Crystal record: Al2Bi2Se5 (P-3m1)

Al2Bi2Se5 was built from In2Bi2Se5 (P-3m1) by replacing In by Al.

VASP relaxed the cell in r2SCAN+rVV10, with PBE PAW potentials (Al, Se, Bi_d), a 450 eV cutoff, Gaussian smearing of 0.1 eV.

Computing times, on virtual CPUs of a shared Intel Xeon server
Method | k-points | One run
r2SCAN+rVV10 (VASP) | 9×9×2 | 3 min on 4 CPUs
r2SCAN (VASP) | 9×9×2 | 6.7 min on 1 CPU
TASK (VASP) | 9×9×2 | 2.5 min on 1 CPU
HSE06 (VASP) | 8×8×2 | 5.8 min on 16 CPUs
sX-LDA (VASP) | 5×5×1 | 6.5 min on 8 CPUs
One run is the wall time to compute the 9-atom cell from scratch, at fixed geometry with those k-points, plus any analysis of its bands, orbitals and charges, which differs between methods. HSE06 (VASP) takes its exact exchange from every second k-point along each axis.

The cell's proportions changed by 25% as it relaxed. A machine-learned potential finds that this structure, once disturbed, distorts and gains at least 10 meV per atom. The density of states is a broadened average over interpolated bands, and can be 20% or more from the value at the Fermi level itself.

The crystal is trigonal (P-3m1). Its primitive cell in POSCAR format:
Al2Bi2Se5
1.0
3.7199 0 0
-1.86 3.2216 0
0 0 18.4305
Se Al Bi
5 2 2
Direct
0 0 0
0.3333 0.6667 0.4365
0.6667 0.3333 0.5635
0.3333 0.6667 0.8403
0.6667 0.3333 0.1597
0.3333 0.6667 0.0927
0.6667 0.3333 0.9073
0 0 0.3363
0 0 0.6637

Formation energy (eV/atom): r2SCAN+rVV10 gives −0.505
Volume per atom (Å³): r2SCAN+rVV10 gives 24.54
Density of states at E_F (states/eV per atom): r2SCAN+rVV10 gives 0.28

It has no band gap in r2SCAN+rVV10, and the states at the Fermi level are mainly Se p and Bi p. It has none in HSE06 either.